Relaxed structures: NbW3S5Se3

One point defect at a time was put into NbW3S5Se3: Se-on-S antisite (site 2 of 5); S-on-Se antisite (next to 3 W); W vacancy (next to 5 S and 1 Se). The perfect cell has 24 atoms. Its lattice was held, and the atoms relaxed.

NbW3S5Se3 (Cm), relaxed in PBE+D3(BJ) (GPAW):
{"group": "Cm", "cell": {"a": 25.242, "b": 3.234, "c": 5.598, "beta": 102.27}, "sites": [["Nb", "2a", 0.1239, 0.5, 0.9484], ["S", "2a", 0.0606, 0, 0.7223], ["S", "2a", 0.1857, 0.5, 0.3499], ["S", "2a", 0.3145, 0, 0.6538], ["S", "2a", 0.4389, 0.5, 0.2744], ["S", "2a", 0.4404, 0, 0.774], ["Se", "2a", 0.0543, 0.5, 0.2235], ["Se", "2a", 0.1952, 0, 0.8514], ["Se", "2a", 0.3079, 0.5, 0.149], ["W", "2a", 0.1238, 0, 0.4576], ["W", "2a", 0.3772, 0, 0.0445], ["W", "2a", 0.3773, 0.5, 0.5512]]}

A neutral Se-on-S antisite (site 2 of 5) in NbW3S5Se3 (Cm), 24-atom cell, relaxed in PBE+D3(BJ) (GPAW):
24
Lattice="-1.1884 -3.2343 5.4707 1.1884 -3.2343 -5.4707 11.4824 1.6171 5.2392" pbc="T T T"
S 2.224 -3.233 -3.339
W 3.371 -3.263 -1.239
Se 1.488 -4.851 -0.664
Se 1.529 -1.617 -0.666
S 8.003 -3.236 -0.268
Se 4.816 -1.617 0.047
W 9.322 -1.617 0.953
Nb 2.761 -4.851 1.572
Nb 2.761 -1.617 1.581
S 1.035 -3.236 2.132
Se 7.253 -4.851 2.426
Se 7.256 -1.617 2.433
Se 4.294 -3.234 2.839
Se 4.294 -0.001 2.839
S 10.409 -1.617 3.112
W 8.722 -3.236 3.724
W 8.722 0.001 3.725
W 2.183 -3.205 4.232
S 6.815 -3.233 5.203
S 3.474 -1.617 5.49
S 9.848 -3.235 5.867
S 9.85 0.001 5.866
W 8.136 -1.617 6.423
S 9.222 -1.617 8.582

A neutral S-on-Se antisite (next to 3 W) in NbW3S5Se3 (Cm), 24-atom cell, relaxed in PBE+D3(BJ) (GPAW):
24
Lattice="-1.1884 -3.2343 5.4707 1.1884 -3.2343 -5.4707 11.4824 1.6171 5.2392" pbc="T T T"
S 2.263 -3.233 -3.325
W 3.401 -3.231 -1.212
Se 1.526 -4.852 -0.661
Se 1.522 -1.616 -0.664
S 7.972 -3.235 -0.275
S 4.696 -1.617 0.024
W 9.288 -1.618 0.961
Nb 2.797 -4.851 1.573
Nb 2.796 -1.617 1.567
S 1.074 -3.234 2.145
Se 7.224 -4.852 2.417
S 7.38 -1.618 2.456
Se 4.32 -3.229 2.847
Se 4.32 -0.004 2.847
S 10.405 -1.618 3.109
W 8.691 -3.221 3.707
W 8.691 -0.014 3.707
W 2.213 -3.236 4.258
S 6.783 -3.235 5.196
S 3.503 -1.617 5.493
S 9.816 -3.239 5.855
S 9.816 0.003 5.855
W 8.106 -1.618 6.415
S 9.187 -1.617 8.576

A neutral W vacancy (next to 5 S and 1 Se) in NbW3S5Se3 (Cm), 24-atom cell, relaxed in PBE+D3(BJ) (GPAW):
23
Lattice="-1.1884 -3.2343 5.4707 1.1884 -3.2343 -5.4707 11.4824 1.6171 5.2392" pbc="T T T"
S 2.237 -3.236 -3.352
W 3.39 -3.227 -1.242
Se 1.504 -4.842 -0.707
Se 1.505 -1.623 -0.696
S 8.084 -3.184 -0.113
S 4.691 -1.622 0.003
Nb 2.767 -4.867 1.53
Nb 2.786 -1.599 1.541
S 1.075 -3.229 2.135
Se 7.307 -4.853 2.518
Se 4.283 -3.244 2.821
Se 6.992 -1.62 2.765
S 10.219 -1.619 2.771
Se 4.306 0.013 2.823
W 8.769 -3.143 3.789
W 8.768 -0.096 3.789
W 2.2 -3.238 4.258
S 6.892 -3.281 5.353
S 3.494 -1.609 5.473
S 9.952 -3.088 5.761
S 9.956 -0.154 5.761
W 8.104 -1.618 6.38
S 9.187 -1.62 8.573
